Relaxed structures from a DFT study of Rh on Zr's site in ZrO2 (P21/c)

They can include metastable forms and reference structures, such as a clean host or a free molecule. Learned potentials proposed many of the starting structures, and made any amorphous part.

A periodic cell (O48RhZr23, atomic moments summing to 1 μB), relaxed in r2SCAN:
72
Lattice="6.0144 -5.2253 -5.2696 6.0144 5.2253 -5.2696 3.4302 0 10.5104" pbc="T T T"
O 8.517 0.868 -7.072
Zr 10.214 -0.264 -6.79
Zr 7.321 2.41 -6.368
O 9.023 -1.798 -6.035
O 10.895 1.246 -5.421
O 6.229 -1.253 -5.158
O 11.355 -1.316 -5.16
O 6.244 4.065 -5.135
O 8.076 1.718 -4.452
O 7.955 -3.632 -4.395
Zr 9.822 2.776 -4.194
Zr 9.756 -2.457 -4.148
Zr 12.046 0.18 -3.77
Zr 6.882 0.209 -3.742
O 8.597 -0.923 -3.452
O 5.374 -3.984 -2.807
O 10.457 1.3 -2.786
O 5.325 1.358 -2.744
O 5.796 -1.389 -2.53
O 10.937 -1.392 -2.545
O 5.884 3.886 -2.524
O 12.775 0.848 -1.867
O 7.701 -4.351 -1.812
O 2.501 0.848 -1.821
O 7.647 0.839 -1.82
Zr 4.223 -0.245 -1.542
Zr 9.383 -0.245 -1.545
Zr 14.553 -0.19 -1.55
Zr 6.461 -2.843 -1.133
Zr 6.477 2.362 -1.094
O 3.052 -1.762 -0.81
O 8.198 -1.764 -0.832
O 8.205 3.468 -0.828
O 4.881 1.233 -0.113
O 10.043 1.247 -0.136
O 5.382 -1.303 0.098
O 10.529 -1.284 0.099
O 7.222 -3.528 0.773
O 7.229 1.707 0.798
O 12.373 1.699 0.788
Zr 8.951 -2.417 1.078
Zr 8.958 2.819 1.097
Zr 6.038 0.191 1.503
Zr 11.185 0.199 1.519
O 2.594 -0.94 1.84
O 7.758 -0.913 1.806
O 12.904 -0.928 1.845
Rh 0.986 0.092 1.782
O 7.756 4.32 1.796
O 9.644 -3.922 2.429
O 4.451 1.292 2.497
O 9.62 1.323 2.497
O 4.925 -1.381 2.723
O 10.077 -1.376 2.731
O 10.096 3.862 2.725
O 6.796 0.875 3.407
Zr 8.517 -0.235 3.722
Zr 3.428 -0.253 3.756
Zr 5.612 -2.869 4.144
Zr 10.708 -2.897 4.126
Zr 5.634 2.383 4.146
O 7.278 -1.698 4.444
O 7.351 3.499 4.438
O 9.018 -3.801 4.921
O 4.058 1.251 5.114
O 9.183 1.29 5.124
O 4.519 -1.291 5.37
O 6.396 1.728 6.047
Zr 8.123 -2.459 6.314
Zr 8.137 2.874 6.327
Zr 5.226 0.203 6.756
O 6.922 -0.911 7.065

A periodic cell (O96RhZr47, atomic moments summing to 1 μB), relaxed in r2SCAN:
144
Lattice="-4.2916 10.4506 -5.2504 -4.2916 -10.4506 -5.2504 -6.8758 0 10.5295" pbc="T T T"
Rh -7.566 0.125 -8.725
O -9.194 1.272 -8.041
O -8.682 -1.319 -7.763
O -6.915 -4.335 -7.067
O -6.869 0.903 -7.041
Zr -10.342 -0.218 -6.776
Zr -8.114 2.412 -6.36
Zr -8.09 -2.837 -6.332
O -6.366 -1.728 -6.054
O -6.383 3.494 -6.056
O -4.694 -9.015 -5.554
O -4.536 -3.951 -5.365
O -9.683 1.279 -5.382
O -4.53 1.27 -5.358
O -4.526 6.526 -5.362
O -9.202 -1.264 -5.136
O -7.348 -3.487 -4.422
O -7.354 1.738 -4.442
O -7.341 6.978 -4.425
Zr -5.599 -7.662 -4.177
Zr -5.582 8.116 -4.165
Zr -10.775 -2.402 -4.141
Zr -5.618 -2.396 -4.136
Zr -5.63 2.842 -4.139
Zr -8.529 -5.023 -3.714
Zr -3.399 -5.009 -3.724
Zr -8.537 0.22 -3.723
Zr -3.384 0.224 -3.713
Zr -8.538 5.462 -3.718
Zr -3.394 5.456 -3.72
O -6.809 -6.112 -3.43
O -11.955 -0.884 -3.426
O -6.808 -0.871 -3.435
O -6.816 4.358 -3.431
O -10.116 -3.887 -2.725
O -4.961 -3.886 -2.73
O -10.116 1.339 -2.734
O -4.981 1.353 -2.737
O -4.961 6.61 -2.727
O -4.495 -6.594 -2.509
O -9.628 -1.35 -2.503
O -4.484 -1.345 -2.503
O -9.643 3.877 -2.485
O -4.489 3.898 -2.503
O -7.789 -4.357 -1.795
O -2.635 -4.355 -1.801
O -12.942 0.861 -1.794
O -7.796 0.869 -1.796
O -2.668 0.873 -1.815
O -7.791 6.099 -1.797
Zr -6.06 -5.449 -1.523
Zr -11.211 -0.223 -1.51
Zr -6.058 -0.217 -1.513
Zr -6.06 5.014 -1.512
Zr -8.969 -2.834 -1.091
Zr -3.803 -2.826 -1.083
Zr -8.982 2.391 -1.082
Zr -3.827 2.401 -1.093
Zr -8.979 7.611 -1.084
O -7.247 -6.955 -0.792
O -12.378 -1.749 -0.791
O -7.239 -1.748 -0.804
O -2.07 -1.728 -0.815
O -7.254 3.489 -0.803
O -2.143 3.543 -0.798
O -7.237 8.706 -0.81
O -10.552 -3.96 -0.094
O -5.389 -3.953 -0.104
O -10.565 1.257 -0.09
O -5.405 1.269 -0.105
O -10.552 6.475 -0.092
O -5.383 6.491 -0.102
O -10.067 -6.494 0.129
O -4.91 -6.49 0.124
O -10.058 -1.278 0.132
O -4.911 -1.267 0.128
O -4.931 3.955 0.127
O -10.098 3.931 0.155
O -8.211 -8.72 0.82
O -13.371 -3.479 0.843
O -8.22 -3.498 0.838
O -8.226 1.734 0.833
O -3.076 1.738 0.821
O -8.221 6.957 0.831
O -13.488 1.614 0.901
Zr -6.484 -7.621 1.113
Zr -11.625 -2.433 1.105
Zr -6.485 -2.404 1.117
Zr -6.493 2.83 1.115
Zr -11.695 2.793 1.152
Zr -9.399 -5.025 1.549
Zr -9.403 0.21 1.535
Zr -4.248 0.218 1.532
Zr -9.418 5.44 1.545
O -7.673 -0.878 1.823
O -2.509 -0.879 1.836
O -7.685 4.349 1.827
O -7.686 -6.13 1.856
O -12.838 -0.913 1.866
O -12.85 4.324 1.857
O -10.968 -3.897 2.531
O -5.836 -3.891 2.532
O -10.987 1.318 2.536
O -5.82 1.337 2.519
O -10.988 6.566 2.537
O -10.514 -6.592 2.764
O -10.507 -1.362 2.757
O -5.345 -1.35 2.756
O -10.517 3.864 2.764
O -5.352 3.878 2.752
O -10.495 9.103 2.761
O -3.478 0.884 3.447
O -8.658 -4.384 3.48
O -8.661 0.862 3.463
O -8.664 6.106 3.466
Zr -6.921 -0.225 3.742
Zr -6.928 5.011 3.736
Zr -12.075 -5.453 3.76
Zr -6.936 -5.483 3.773
Zr -12.01 -0.235 3.791
Zr -12.069 5.017 3.763
Zr -9.886 -8.111 4.17
Zr -9.828 -2.852 4.177
Zr -9.832 2.396 4.174
Zr -4.679 2.394 4.157
Zr -9.838 7.652 4.179
O -8.104 3.482 4.447
O -8.144 -7.007 4.517
O -8.102 -1.754 4.451
O -6.25 1.266 5.132
O -10.93 -6.474 5.395
O -10.907 -1.275 5.4
O -5.779 -1.277 5.381
O -10.932 3.971 5.395
O -10.92 9.306 5.406
O -9.08 -3.498 6.096
O -9.084 1.748 6.091
Zr -7.355 -2.39 6.385
Zr -7.349 2.831 6.369
Zr -5.101 0.209 6.777
O -8.535 -0.87 7.081
O -8.539 4.354 7.083
O -6.665 1.322 7.725
Zr -7.768 -0.175 9.017

A periodic cell (O48RhZr23, charge +5, net moment 2 μB), relaxed in HSE06:
72
Lattice="6.0144 -5.2253 -5.2696 6.0144 5.2253 -5.2696 3.4302 0 10.5104" pbc="T T T"
O 8.627 0.96 -7.12
Zr 10.181 -0.283 -6.708
Zr 7.402 2.376 -6.383
O 9.049 -1.763 -5.884
O 10.963 1.319 -5.469
O 6.249 -1.198 -5.208
O 11.429 -1.239 -5.135
O 6.16 4.115 -4.936
O 7.04 -3.819 -4.65
O 8.179 1.703 -4.474
Zr 9.937 2.725 -4.245
Zr 10.032 -2.317 -4.09
Zr 12.168 0.257 -3.782
Zr 6.977 0.19 -3.748
Rh 6.748 5.12 -3.473
O 8.648 -1.007 -3.392
O 5.364 -4.248 -2.957
O 10.587 1.318 -2.803
O 5.396 1.282 -2.734
O 5.776 -1.441 -2.554
O 11.061 -1.326 -2.531
O 5.828 3.815 -2.458
O 7.645 -4.313 -1.969
O 7.748 0.868 -1.874
O 12.938 0.989 -1.917
O 2.58 1.001 -1.839
Zr 9.473 -0.203 -1.551
Zr 14.519 -0.234 -1.622
Zr 4.241 -0.188 -1.517
Zr 6.587 -2.738 -1.1
Zr 6.579 2.282 -1.064
O 8.203 3.539 -0.884
O 8.239 -1.669 -0.784
O 2.968 -1.579 -0.629
O 10.146 1.306 -0.162
O 4.924 1.284 -0.076
O 5.417 -1.275 0.086
O 10.581 -1.248 0.086
O 7.327 -3.525 0.705
O 12.53 1.664 0.705
O 7.318 1.676 0.758
Zr 8.985 -2.346 1.075
Zr 9.02 2.805 1.085
Zr 6.06 0.202 1.533
Zr 11.274 0.24 1.464
O 2.32 -0.831 1.783
O 7.808 4.306 1.825
O 7.728 -0.935 1.876
O 12.891 -1.024 1.972
O 9.669 -3.843 2.457
O 4.44 1.345 2.512
O 9.716 1.347 2.462
O 4.784 -1.32 2.689
O 10.116 -1.264 2.667
O 10.109 3.891 2.805
O 6.831 0.953 3.367
Zr 8.535 -0.143 3.694
Zr 3.426 -0.148 3.812
Zr 10.822 -2.679 3.921
Zr 5.651 -2.806 4.125
Zr 5.66 2.409 4.161
O 7.289 -1.591 4.509
O 7.403 3.528 4.514
O 9.316 -3.771 5.025
O 4.08 1.288 5.128
O 9.26 1.361 5.117
O 4.518 -1.257 5.387
O 6.4 1.66 6.017
Zr 8.064 -2.262 6.295
Zr 8.045 2.72 6.384
Zr 5.18 0.212 6.809
O 6.848 -0.937 7.186

A periodic cell (O48RhZr23, charge +4, net moment 3 μB), relaxed in HSE06:
72
Lattice="6.0144 -5.2253 -5.2696 6.0144 5.2253 -5.2696 3.4302 0 10.5104" pbc="T T T"
O 8.582 0.93 -7.116
Zr 10.202 -0.242 -6.749
Zr 7.405 2.382 -6.382
O 9.07 -1.765 -5.919
O 10.935 1.317 -5.43
O 6.254 -1.191 -5.198
O 11.434 -1.234 -5.132
O 6.151 4.195 -4.918
O 7.144 -3.809 -4.681
O 8.158 1.704 -4.474
Zr 9.892 2.74 -4.226
Zr 10.024 -2.308 -4.115
Zr 6.955 0.206 -3.754
Zr 12.156 0.246 -3.763
O 8.642 -0.997 -3.412
O 5.334 -4.093 -2.86
O 10.576 1.315 -2.787
O 5.392 1.315 -2.744
O 5.787 -1.39 -2.547
O 11.05 -1.334 -2.532
O 5.851 3.832 -2.415
O 7.631 -4.364 -1.975
O 7.737 0.865 -1.861
O 2.574 0.983 -1.859
O 12.944 0.976 -1.909
Zr 9.448 -0.222 -1.556
Zr 14.543 -0.23 -1.588
Zr 4.23 -0.188 -1.534
Zr 6.488 -2.736 -1.103
Zr 6.569 2.301 -1.073
O 8.215 -1.726 -0.829
O 8.215 3.547 -0.845
O 3.027 -1.648 -0.709
O 10.125 1.287 -0.16
O 4.921 1.28 -0.09
O 5.416 -1.282 0.091
O 10.548 -1.264 0.079
O 7.311 -3.555 0.671
O 12.498 1.668 0.716
O 7.295 1.696 0.777
Zr 8.965 -2.37 1.054
Zr 9.005 2.815 1.092
Zr 6.067 0.208 1.524
Zr 11.246 0.234 1.471
O 2.407 -0.902 1.816
O 7.736 -0.932 1.845
O 7.81 4.309 1.847
O 12.876 -1.005 1.945
Rh 0.771 -0.04 1.861
O 9.667 -3.845 2.447
O 4.425 1.339 2.495
O 9.692 1.352 2.465
O 4.844 -1.336 2.703
O 10.099 -1.27 2.668
O 10.117 3.9 2.809
O 6.807 0.917 3.385
Zr 8.532 -0.157 3.704
Zr 3.473 -0.211 3.799
Zr 10.83 -2.682 3.925
Zr 5.662 -2.83 4.14
Zr 5.66 2.406 4.163
O 7.33 -1.649 4.489
O 7.39 3.525 4.492
O 9.353 -3.753 5.044
O 4.085 1.264 5.117
O 9.246 1.369 5.112
O 4.54 -1.272 5.385
O 6.405 1.694 6.023
Zr 8.089 -2.31 6.324
Zr 8.067 2.782 6.38
Zr 5.196 0.223 6.792
O 6.876 -0.917 7.138

A periodic cell (O48RhZr23, charge +3, net moment 2 μB), relaxed in HSE06:
72
Lattice="6.0144 -5.2253 -5.2696 6.0144 5.2253 -5.2696 3.4302 0 10.5104" pbc="T T T"
O 8.579 0.919 -7.109
Zr 10.227 -0.239 -6.763
Zr 7.396 2.385 -6.375
O 9.079 -1.765 -5.924
O 10.945 1.315 -5.433
O 6.253 -1.192 -5.195
O 11.44 -1.228 -5.123
O 6.141 4.128 -4.978
O 7.123 -3.744 -4.649
O 8.159 1.704 -4.474
Zr 9.896 2.761 -4.234
Zr 10.027 -2.302 -4.116
Zr 6.956 0.207 -3.757
Zr 12.157 0.258 -3.749
O 8.644 -0.995 -3.41
O 5.335 -4.111 -2.866
O 5.393 1.299 -2.752
O 10.576 1.328 -2.787
O 5.795 -1.409 -2.542
O 11.042 -1.326 -2.525
O 5.838 3.814 -2.431
O 7.668 -4.321 -1.923
O 7.736 0.869 -1.865
O 12.936 0.966 -1.879
O 2.573 0.964 -1.847
Zr 14.551 -0.246 -1.571
Zr 4.247 -0.205 -1.534
Zr 9.444 -0.223 -1.548
Zr 6.531 -2.798 -1.133
Zr 6.566 2.311 -1.081
O 8.215 -1.702 -0.807
O 8.222 3.52 -0.832
O 3.04 -1.674 -0.74
O 10.122 1.287 -0.158
O 4.918 1.288 -0.1
O 5.407 -1.267 0.096
O 10.552 -1.26 0.087
O 7.295 -3.521 0.72
O 12.486 1.681 0.73
O 7.287 1.695 0.781
Zr 8.965 -2.362 1.063
Zr 8.999 2.82 1.087
Zr 6.06 0.206 1.522
Zr 11.249 0.237 1.48
O 2.41 -0.86 1.771
Rh 0.789 -0.049 1.818
O 12.869 -1.008 1.936
O 7.738 -0.923 1.855
O 7.809 4.313 1.852
O 9.675 -3.849 2.445
O 9.688 1.35 2.469
O 4.45 1.355 2.489
O 4.823 -1.326 2.702
O 10.1 -1.276 2.677
O 10.118 3.893 2.797
O 6.81 0.911 3.394
Zr 8.53 -0.163 3.71
Zr 3.407 -0.184 3.781
Zr 10.841 -2.696 3.928
Zr 5.651 -2.815 4.144
Zr 5.651 2.396 4.163
O 7.331 -1.657 4.49
O 7.369 3.517 4.482
O 9.35 -3.751 5.033
O 4.067 1.269 5.112
O 9.242 1.351 5.112
O 4.534 -1.267 5.386
O 6.399 1.687 6.022
Zr 8.105 -2.325 6.333
Zr 8.082 2.791 6.373
Zr 5.2 0.218 6.784
O 6.892 -0.915 7.127

A periodic cell (O48RhZr23, charge +2, net moment 3 μB), relaxed in HSE06:
72
Lattice="6.0144 -5.2253 -5.2696 6.0144 5.2253 -5.2696 3.4302 0 10.5104" pbc="T T T"
O 8.577 0.932 -7.117
Zr 10.206 -0.271 -6.778
Zr 7.39 2.401 -6.399
O 9.016 -1.763 -5.978
O 10.923 1.291 -5.459
O 11.37 -1.278 -5.154
O 6.231 -1.19 -5.177
O 6.253 4.255 -4.972
O 8.13 1.733 -4.473
O 7.887 -3.793 -4.391
Zr 9.887 -2.381 -4.152
Zr 9.884 2.752 -4.229
Zr 12.106 0.225 -3.781
Zr 6.918 0.233 -3.746
O 8.596 -0.979 -3.431
O 5.477 -3.996 -2.905
O 10.5 1.307 -2.816
O 5.373 1.374 -2.752
O 10.983 -1.36 -2.551
O 5.787 -1.368 -2.542
O 5.891 3.925 -2.484
O 7.699 0.873 -1.857
O 12.81 0.93 -1.909
O 7.672 -4.391 -1.814
O 2.509 0.923 -1.799
Zr 9.419 -0.219 -1.562
Zr 14.547 -0.112 -1.56
Zr 4.229 -0.205 -1.546
Zr 6.498 -2.789 -1.142
Zr 6.541 2.362 -1.09
O 8.215 -1.728 -0.831
O 8.228 3.504 -0.811
O 3.043 -1.68 -0.745
O 10.085 1.284 -0.163
O 4.913 1.267 -0.115
O 5.405 -1.285 0.091
O 10.543 -1.248 0.087
O 7.254 -3.5 0.733
O 12.421 1.709 0.744
O 7.257 1.721 0.778
Zr 8.955 -2.366 1.058
Zr 8.969 2.849 1.109
Zr 6.049 0.223 1.505
Zr 11.215 0.239 1.483
O 7.748 -0.892 1.827
Rh 0.969 0.076 1.78
O 7.781 4.352 1.816
O 2.487 -0.919 1.881
O 12.905 -0.933 1.893
O 9.667 -3.865 2.401
O 4.439 1.317 2.483
O 9.672 1.347 2.469
O 4.861 -1.349 2.712
O 10.078 -1.316 2.71
O 10.089 3.902 2.8
O 6.815 0.948 3.376
Zr 8.515 -0.168 3.705
Zr 3.453 -0.206 3.808
Zr 10.681 -2.794 4.048
Zr 5.625 -2.825 4.141
Zr 5.674 2.43 4.16
O 7.264 -1.607 4.469
O 7.407 3.563 4.488
O 9.043 -3.698 4.863
O 4.108 1.291 5.105
O 9.238 1.377 5.106
O 4.517 -1.252 5.402
O 6.427 1.744 6.042
Zr 8.12 -2.384 6.27
Zr 8.118 2.87 6.354
Zr 5.234 0.237 6.782
O 6.9 -0.892 7.111

A periodic cell (O48RhZr23, charge +1, net moment 2 μB), relaxed in HSE06:
72
Lattice="6.0144 -5.2253 -5.2696 6.0144 5.2253 -5.2696 3.4302 0 10.5104" pbc="T T T"
O 8.564 0.935 -7.125
Zr 10.219 -0.236 -6.791
Zr 7.365 2.423 -6.381
O 9.013 -1.754 -5.979
O 10.924 1.291 -5.445
O 6.238 -1.21 -5.163
O 11.364 -1.271 -5.148
O 6.256 4.158 -5.047
O 8.136 1.692 -4.501
O 7.913 -3.793 -4.389
Zr 9.869 -2.369 -4.154
Zr 9.837 2.799 -4.199
Zr 6.913 0.241 -3.751
Zr 12.097 0.235 -3.769
O 8.585 -0.978 -3.417
O 5.418 -3.938 -2.845
O 10.499 1.322 -2.804
O 5.376 1.395 -2.762
O 5.79 -1.34 -2.527
O 10.965 -1.35 -2.544
O 5.896 3.948 -2.491
O 7.705 0.904 -1.868
O 12.829 0.939 -1.913
O 7.676 -4.381 -1.834
O 2.52 0.931 -1.832
Zr 9.406 -0.222 -1.556
Zr 4.221 -0.202 -1.546
Zr 14.562 -0.142 -1.54
Zr 6.455 -2.79 -1.136
Zr 6.527 2.379 -1.102
O 3.045 -1.686 -0.766
O 8.192 -1.72 -0.827
O 8.207 3.529 -0.777
O 10.083 1.279 -0.159
O 4.91 1.278 -0.128
O 5.388 -1.276 0.101
O 10.526 -1.255 0.095
O 7.263 -3.526 0.713
O 12.425 1.695 0.744
O 7.26 1.707 0.762
Zr 8.951 -2.376 1.055
Zr 8.963 2.857 1.111
Zr 6.055 0.227 1.499
Zr 11.21 0.243 1.496
O 7.748 -0.906 1.828
Rh 1.019 0.126 1.79
O 7.758 4.327 1.84
O 2.583 -0.963 1.901
O 12.899 -0.936 1.891
O 9.672 -3.872 2.399
O 4.459 1.326 2.476
O 9.661 1.349 2.474
O 4.924 -1.349 2.736
O 10.076 -1.327 2.72
O 10.09 3.902 2.774
O 6.83 0.953 3.366
Zr 8.514 -0.186 3.712
Zr 3.46 -0.246 3.775
Zr 5.637 -2.836 4.146
Zr 10.694 -2.811 4.054
Zr 5.665 2.417 4.155
O 7.271 -1.614 4.479
O 7.365 3.577 4.486
O 9.058 -3.72 4.882
O 4.097 1.283 5.088
O 9.223 1.352 5.104
O 4.521 -1.265 5.398
O 6.433 1.734 6.019
Zr 8.127 -2.399 6.297
Zr 8.145 2.908 6.339
Zr 5.242 0.244 6.76
O 6.903 -0.899 7.106

A periodic cell (O48RhZr23, net moment 1 μB), relaxed in HSE06:
72
Lattice="6.0144 -5.2253 -5.2696 6.0144 5.2253 -5.2696 3.4302 0 10.5104" pbc="T T T"
O 8.554 0.908 -7.097
Zr 10.242 -0.24 -6.789
Zr 7.316 -2.879 -6.362
Zr 7.353 2.422 -6.37
O 9.034 -1.75 -6.025
O 10.926 1.279 -5.422
O 11.363 -1.288 -5.154
O 6.229 -1.228 -5.141
O 6.255 4.086 -5.112
O 8.114 1.723 -4.475
O 8.03 -3.613 -4.446
Zr 9.757 -2.442 -4.16
Zr 9.828 2.811 -4.188
Zr 12.07 0.201 -3.763
Zr 6.913 0.236 -3.739
O 8.609 -0.911 -3.429
O 5.414 -3.96 -2.799
O 10.498 1.328 -2.792
O 5.364 1.379 -2.758
O 5.801 -1.357 -2.515
O 10.95 -1.358 -2.523
O 5.891 3.919 -2.515
O 7.719 -4.306 -1.893
O 2.538 0.894 -1.854
O 12.819 0.905 -1.887
O 7.687 0.894 -1.843
Zr 4.237 -0.218 -1.543
Zr 9.401 -0.226 -1.546
Zr 14.567 -0.173 -1.545
Zr 6.481 -2.819 -1.125
Zr 6.506 2.388 -1.093
O 3.062 -1.718 -0.786
O 8.201 -1.722 -0.808
O 8.208 3.529 -0.796
O 4.927 1.259 -0.129
O 10.079 1.269 -0.148
O 5.39 -1.285 0.114
O 10.531 -1.269 0.116
O 7.264 -3.541 0.738
O 7.265 1.71 0.774
O 12.408 1.702 0.769
Zr 8.964 -2.394 1.083
Zr 8.972 2.849 1.098
Zr 6.064 0.223 1.507
Zr 11.21 0.219 1.52
O 7.759 -0.914 1.83
Rh 0.977 0.128 1.752
O 7.761 4.319 1.827
O 2.581 -0.904 1.854
O 12.919 -0.918 1.862
O 9.668 -3.897 2.441
O 4.497 1.32 2.491
O 9.656 1.343 2.484
O 4.916 -1.353 2.739
O 10.085 -1.349 2.745
O 10.101 3.884 2.746
O 6.835 0.919 3.389
Zr 3.432 -0.224 3.746
Zr 8.536 -0.217 3.721
Zr 5.656 2.403 4.148
Zr 5.634 -2.846 4.152
O 7.3 -1.67 4.467
O 7.361 3.543 4.466
O 9.077 -3.804 4.966
O 4.085 1.275 5.104
O 9.222 1.32 5.111
O 4.523 -1.267 5.382
O 6.423 1.73 6.024
Zr 8.137 -2.426 6.317
Zr 8.148 2.894 6.332
Zr 5.244 0.231 6.762
O 6.921 -0.906 7.088

A periodic cell (O48RhZr23, charge -1), relaxed in HSE06:
72
Lattice="6.0144 -5.2253 -5.2696 6.0144 5.2253 -5.2696 3.4302 0 10.5104" pbc="T T T"
O 8.53 0.881 -7.076
Zr 10.259 -0.226 -6.8
Zr 7.322 -2.887 -6.351
Zr 7.344 2.432 -6.364
O 9.048 -1.756 -6.048
O 10.932 1.263 -5.412
O 11.371 -1.284 -5.152
O 6.24 -1.225 -5.143
O 6.239 4.065 -5.139
O 8.094 1.75 -4.46
O 8.027 -3.566 -4.433
Zr 9.739 -2.447 -4.171
Zr 9.83 2.834 -4.179
Zr 12.059 0.202 -3.759
Zr 6.91 0.238 -3.743
O 8.624 -0.88 -3.444
O 5.349 -3.924 -2.785
O 10.486 1.337 -2.779
O 5.354 1.365 -2.758
O 5.821 -1.354 -2.52
O 10.946 -1.354 -2.521
O 5.87 3.881 -2.496
O 12.8 0.881 -1.872
O 7.714 -4.327 -1.81
O 2.535 0.872 -1.847
O 7.673 0.877 -1.83
Zr 4.243 -0.229 -1.548
Zr 9.398 -0.222 -1.543
Zr 14.57 -0.169 -1.545
Zr 6.481 -2.838 -1.134
Zr 6.489 2.388 -1.095
O 3.078 -1.749 -0.822
O 8.212 -1.736 -0.821
O 8.213 3.5 -0.809
O 4.922 1.253 -0.129
O 10.07 1.269 -0.138
O 5.399 -1.278 0.104
O 10.536 -1.265 0.114
O 7.244 -3.508 0.776
O 7.257 1.722 0.79
O 12.393 1.719 0.786
Zr 8.968 -2.4 1.08
Zr 8.969 2.847 1.095
Zr 6.061 0.219 1.511
Zr 11.207 0.221 1.528
O 2.693 -0.899 1.825
O 7.779 -0.892 1.815
O 12.92 -0.902 1.843
Rh 0.983 0.107 1.802
O 7.766 4.335 1.815
O 9.677 -3.904 2.424
O 4.499 1.328 2.493
O 9.648 1.348 2.491
O 4.982 -1.352 2.744
O 10.088 -1.357 2.743
O 10.107 3.884 2.729
O 6.834 0.911 3.399
Zr 3.42 -0.236 3.722
Zr 8.537 -0.221 3.724
Zr 5.65 2.403 4.145
Zr 5.64 -2.841 4.155
O 7.297 -1.668 4.457
O 7.352 3.535 4.452
O 9.038 -3.766 4.908
O 4.087 1.272 5.101
O 9.211 1.311 5.116
O 4.521 -1.268 5.371
O 6.42 1.742 6.033
Zr 8.152 -2.441 6.324
Zr 8.154 2.903 6.329
Zr 5.245 0.228 6.752
O 6.937 -0.896 7.07

A periodic cell (O48RhZr23, charge -2, net moment 1 μB), relaxed in HSE06:
72
Lattice="6.0144 -5.2253 -5.2696 6.0144 5.2253 -5.2696 3.4302 0 10.5104" pbc="T T T"
O 8.514 0.885 -7.089
Zr 10.272 -0.22 -6.82
Zr 7.33 2.432 -6.36
Zr 7.36 -2.871 -6.338
O 9.068 -1.703 -6.087
O 10.942 1.263 -5.402
O 6.211 3.98 -5.184
O 11.401 -1.265 -5.134
O 6.241 -1.23 -5.148
O 8.094 -3.405 -4.496
O 8.094 1.754 -4.458
Zr 9.766 -2.409 -4.195
Zr 9.841 2.835 -4.181
Zr 6.917 0.226 -3.753
Zr 12.061 0.211 -3.748
O 8.651 -0.846 -3.44
O 5.322 -3.917 -2.762
O 5.35 1.282 -2.783
O 10.492 1.347 -2.768
O 5.839 -1.375 -2.531
O 10.958 -1.337 -2.501
O 5.685 3.728 -2.435
O 2.548 0.868 -1.852
O 12.803 0.876 -1.851
O 7.671 0.876 -1.83
O 7.754 -4.288 -1.729
Zr 4.253 -0.244 -1.562
Zr 9.398 -0.218 -1.537
Zr 14.578 -0.183 -1.533
Zr 6.486 -2.849 -1.132
Zr 6.468 2.368 -1.1
O 3.078 -1.757 -0.827
O 8.209 -1.717 -0.806
O 8.199 3.49 -0.82
O 4.919 1.253 -0.139
O 10.066 1.276 -0.137
O 5.402 -1.27 0.096
O 10.532 -1.263 0.118
O 7.234 -3.478 0.818
O 7.248 1.727 0.808
O 12.389 1.732 0.784
Zr 8.973 -2.397 1.089
Zr 8.961 2.849 1.085
Zr 6.053 0.217 1.519
Zr 11.204 0.23 1.527
O 2.729 -0.9 1.816
O 7.783 -0.88 1.816
O 12.9 -0.878 1.797
Rh 0.99 0.094 1.827
O 7.776 4.346 1.815
O 9.679 -3.908 2.425
O 4.505 1.341 2.489
O 9.628 1.36 2.489
O 5.01 -1.351 2.741
O 10.085 -1.35 2.74
O 10.117 3.886 2.715
O 6.829 0.904 3.41
Zr 3.393 -0.234 3.705
Zr 8.539 -0.224 3.725
Zr 5.64 2.401 4.144
Zr 5.64 -2.835 4.153
O 7.326 3.533 4.445
O 7.306 -1.678 4.452
O 9.056 -3.783 4.916
O 4.089 1.274 5.11
O 9.208 1.289 5.112
O 4.51 -1.266 5.361
O 6.414 1.729 6.035
Zr 8.169 -2.46 6.326
Zr 8.135 2.88 6.337
Zr 5.236 0.219 6.752
O 6.934 -0.915 7.066

A periodic cell (O48RhZr23, charge -3), relaxed in HSE06:
72
Lattice="6.0144 -5.2253 -5.2696 6.0144 5.2253 -5.2696 3.4302 0 10.5104" pbc="T T T"
O 8.472 0.794 -7.061
Zr 10.332 -0.197 -6.834
Zr 7.359 2.374 -6.382
Zr 7.427 -2.898 -6.291
O 9.107 -1.713 -6.073
O 10.944 1.247 -5.313
O 6.165 3.771 -5.236
O 6.256 -1.291 -5.144
O 11.46 -1.251 -5.132
O 8.113 -3.283 -4.359
O 8.095 1.771 -4.45
Zr 9.846 -2.347 -4.184
Zr 9.838 2.861 -4.177
Zr 4.726 -2.467 -4.11
Zr 6.927 0.204 -3.766
Zr 12.081 0.242 -3.716
O 8.708 -0.788 -3.46
O 5.375 1.278 -2.796
O 10.504 1.368 -2.73
O 5.119 -3.751 -2.574
O 5.881 -1.329 -2.534
O 10.976 -1.325 -2.506
O 5.664 3.73 -2.441
O 2.664 0.959 -1.943
O 7.671 0.865 -1.825
O 12.83 0.869 -1.816
O 7.657 -4.347 -1.612
Zr 4.269 -0.241 -1.568
Zr 9.393 -0.216 -1.528
Zr 14.605 -0.235 -1.535
Zr 6.469 -2.873 -1.121
Zr 6.471 2.383 -1.127
O 3.121 -1.812 -0.889
O 8.233 3.442 -0.874
O 8.23 -1.734 -0.82
O 4.925 1.266 -0.14
O 10.059 1.262 -0.128
O 5.403 -1.254 0.1
O 10.542 -1.273 0.118
Rh 1.161 0.203 0.652
O 7.244 1.747 0.813
O 12.353 1.75 0.816
O 7.223 -3.431 0.885
Zr 8.982 -2.411 1.092
Zr 8.979 2.838 1.063
Zr 6.057 0.215 1.518
Zr 11.205 0.207 1.528
O 2.724 -0.776 1.665
O 7.799 -0.864 1.793
O 12.908 -0.878 1.78
O 7.813 4.357 1.802
O 9.685 -3.933 2.478
O 4.515 1.371 2.49
O 9.625 1.35 2.485
O 10.086 -1.391 2.741
O 4.975 -1.347 2.721
O 10.157 3.866 2.701
O 6.825 0.865 3.418
Zr 3.273 -0.176 3.625
Zr 8.549 -0.265 3.726
Zr 5.638 2.381 4.143
Zr 5.624 -2.823 4.158
O 7.342 -1.742 4.434
O 7.305 3.512 4.43
O 9.07 -3.908 5.08
O 9.221 1.205 5.107
O 4.066 1.272 5.12
O 4.516 -1.269 5.351
O 6.404 1.707 6.006
Zr 8.113 2.844 6.369
Zr 5.221 0.208 6.746
O 6.945 -0.902 7.048
